Relaxed structures: Ru2Ni

In Ru2Ni, every Ru atom was replaced by Al, Mo or Rh. Each began in the structure of Ru2Ni, and the atoms and the lattice relaxed within its symmetry.

Mo2Ni (P-3m1), unstable to distortion according to a learned potential, relaxed in LDA (GPAW):
{"group": "P-3m1", "cell": {"a": 2.65, "c": 6.677}, "sites": [["Mo", "2d", "1/3", "2/3", 0.1841], ["Ni", "1b", 0, 0, 0.5]]}

Rh2Ni (P-3m1), spin-polarized, relaxed in LDA (GPAW):
{"group": "P-3m1", "cell": {"a": 2.619, "c": 6.233}, "sites": [["Ni", "1b", 0, 0, 0.5], ["Rh", "2d", "1/3", "2/3", 0.1754]]}

Mo2Ni (P-3m1), held on the lattice of Ru2Ni, relaxed in PBEsol (VASP):
{"group": "P-3m1", "cell": {"a": 2.631, "c": 6.296}, "sites": [["Mo", "2d", "1/3", "2/3", 0.1841], ["Ni", "1b", 0, 0, 0.5]]}

Mo2Ni (P-3m1), held on the lattice of Ru2Ni, relaxed in LDA (GPAW):
{"group": "P-3m1", "cell": {"a": 2.609, "c": 6.238}, "sites": [["Mo", "2d", "1/3", "2/3", 0.1843], ["Ni", "1b", 0, 0, 0.5]]}
